Crystal record: In5Ga2P7 (R3m)

The starting structure is that of InP (F-43m), with 2/7 of the In replaced by Ga in one ordered arrangement.

How was it computed?
r2SCAN: meta-GGA DFT (our DFT code), gave the structure
HSE06: hybrid DFT (our DFT code), at the r2SCAN geometry

Computing times, on virtual CPUs of a shared AMD EPYC server
Method | k-points | One run
r2SCAN (our DFT code) | 7×7×7 | 2.1 min on 2 CPUs
TASK (VASP) | 7×7×7 | not given
r2SCAN+D4 (our DFT code) | 7×7×7 | 1.7 min on 1 CPU
HSE06 (our DFT code) | 4×4×4 | 61 s on 4 CPUs
PBE0 (our DFT code) | 4×4×4 | 1.7 min on 4 CPUs
One run is the wall time to compute the 14-atom cell from scratch, at fixed geometry with those k-points, plus any analysis of its bands, orbitals and charges, which differs between methods. Semilocal runs correct the energies, forces and stresses of PBE0 (our DFT code) for a coarse k-mesh, and a single run's time leaves them out.

The formation energy's elemental references include orthorhombic P. For the thermal conductivity, force constants were fitted to randomly displaced supercells, with k-meshes of their own, for the phonons' Boltzmann equation with three-phonon, four-phonon and isotope scattering. The crystal is perfect, ordered and at its 0 K volume, and conduction and scattering by electrons are left out. With r2SCAN or PBEsol, half of about 90 measured crystals came within a fifth and nine in ten within a factor of 2, not counting the softest and most anharmonic, for which no value is given. A random alloy can conduct several times less than an ordered one, and tens of times less if its masses differ widely. A learned potential lacks long-range dipole forces, and is typically 10 to 25% from DFT.

What does the calculation predict?
Method | Band gap (eV) | Formation energy (eV/atom) | Volume per atom (Å³) | Mean lattice thermal conductivity at 300 K (W/(m K))
r2SCAN | 0.98 | −0.386 | 24.18 | 29.3
HSE06 | 1.42 | n/a | n/a | n/a

In r2SCAN the gap is direct; the valence edge is mainly P p; the conduction edge is mainly Ga s and P s. PBE0 typically makes a semiconductor's gap 0.5 eV too wide. The hybrid PBE0 in our DFT code disagrees on the band gap, giving 2.08 eV. Local-orbital LDA in the program SIESTA disagrees on the band gap, giving 0.51 eV.

What is known of its stability?
At 0 K, r2SCAN finds no imaginary vibration at the zone centre.

Where are the atoms?
The crystal is trigonal (R3m). Its primitive cell in extended XYZ format, in Å:
14
Lattice="-2.0424 3.5375 0 2.0424 3.5375 0 -2.0424 -1.1792 -23.428" pbc="T T T"
P -2.042 3.537 -2.66
P 0 2.358 -6.13
P 0 4.717 -9.208
P -2.042 3.537 -12.275
P 0 2.358 -15.723
P -2.042 1.179 -19.178
P -2.042 3.537 -22.633
Ga 0 4.717 -6.84
Ga -2.042 3.537 -9.917
In -2.042 3.537 -0.113
In 0 2.358 -3.569
In 0 2.358 -13.176
In -2.042 1.179 -16.631
In -2.042 3.537 -20.086